Relaxed structures: Al2TeSe

In a sheet of Al2TeSe, a fraction x of the Al atoms was replaced by Ga. Every composition used one cell of 12 atoms with 6 of these sites, and the atoms and the in-plane lattice relaxed.

A sheet of Al4Ga2Te3Se3, relaxed in PBE:
12
Lattice="0 6.865 0 -5.9452 -3.4325 0 0 0 17.9728" pbc="T T F"
Se -3.962 -0.001 6.501
Se -0.002 -0.001 6.501
Se -1.982 3.434 6.501
Al 0 2.288 7.489
Al -1.982 -1.144 7.558
Ga -3.963 2.288 7.711
Ga 0 2.288 10.002
Al -1.982 -1.144 10.127
Al -3.963 2.288 10.237
Te -3.984 -0.033 11.468
Te -0.018 0.034 11.468
Te -1.943 3.431 11.468

A sheet of AlGaTeSe, relaxed in PBE:
12
Lattice="0 6.8785 0 -5.957 -3.4393 0 0 0 17.9491" pbc="T T F"
Se -3.968 0.002 6.495
Se -1.989 3.441 6.495
Se 0 6.875 6.495
Al 0 2.293 7.44
Ga -1.986 -1.146 7.662
Ga -3.971 2.293 7.662
Ga 0 2.293 9.955
Al -1.986 -1.146 10.178
Al -3.971 2.293 10.178
Te -4.007 -0.02 11.444
Te 0 0.041 11.444
Te -1.95 3.419 11.444

A sheet of AlGa5Te3Se3, relaxed in PBE:
12
Lattice="0 6.8904 0 -5.9673 -3.4452 0 0 0 17.9018" pbc="T T F"
Se -3.983 -0.003 6.482
Se 0 0.006 6.482
Se -1.984 3.442 6.482
Ga -1.989 -1.148 7.556
Ga -3.978 2.297 7.556
Ga 0 2.297 7.639
Ga -1.989 -1.148 10.028
Ga -3.978 2.297 10.028
Al 0 2.297 10.148
Te -3.96 0.011 11.406
Te -2.007 3.456 11.406
Te 0 6.869 11.406
